Crystal record: BaAg2PbSi (I4mm)

This crystal was built from SrAg2GeSi (I4mm) by replacing Sr by Ba, then replacing Ge by Pb.

Method
Structure relaxed by r2SCAN in the program VASP. Relaxed separately: PBEsol (ABINIT), the machine-learned potential PET-OMat-S and r2SCAN-L (VASP).

Computing times, on virtual CPUs of a shared AMD EPYC server
Method | k-points | One run
r2SCAN (VASP) | 8×8×8 | not given
r2SCAN (GPAW) | 8×8×8 | 3.2 min on 8 CPUs
PBEsol (ABINIT) | 8×8×8 | not given
rSCAN (GPAW) | 8×8×8 | 2.9 min on 8 CPUs
r2SCAN-L (VASP) | 8×8×8 | not given
HSE06 (VASP) | 8×8×8 | not given
HSE03 (VASP) | 8×8×8 | not given
PET-OMat-S | n/a | under 1 s on 1 CPU
One run is the wall time to compute the 5-atom cell from scratch, at fixed geometry with those k-points, plus any analysis of its bands, orbitals and charges, which differs between methods. HSE06 (VASP) takes its exact exchange from every second k-point along each axis. HSE03 (VASP) takes its exact exchange from every second k-point along each axis.

r2SCAN-L is an orbital-free form of r2SCAN, which takes the density's Laplacian in place of the kinetic energy density. The density of states is a broadened average over interpolated bands, and can be 20% or more from the value at the Fermi level itself.

Structure
{"space_group": "I4mm (No. 107)", "abc_angstrom": [4.722, 4.722, 11.275], "angles": [90, 90, 90], "sites": [["Si", "2a", 0, 0, 0.3642], ["Pb", "2a", 0, 0, 0.612], ["Ba", "2a", 0, 0, 0.995], ["Ag", "4b", 0, 0.5, 0.2644]]}

Properties
Property | Method and value
Formation energy (eV/atom) | r2SCAN gives −0.278, PBEsol gives −0.261, PET-OMat-S gives −0.230, r2SCAN-L gives −0.235
Volume per atom (Å³) | r2SCAN gives 25.14, PBEsol gives 24.29, PET-OMat-S gives 25.82, r2SCAN-L gives 25.49
Bulk modulus (GPa) | PET-OMat-S gives 49
Density of states at E_F (states/eV per atom) | r2SCAN gives 0.37, PBEsol gives 0.38, r2SCAN-L gives 0.39

It has no band gap in r2SCAN. It has none in HSE06 or HSE03 either.

Stability
At 0 K, PET-OMat-S finds no imaginary vibration in a supercell of 40 atoms.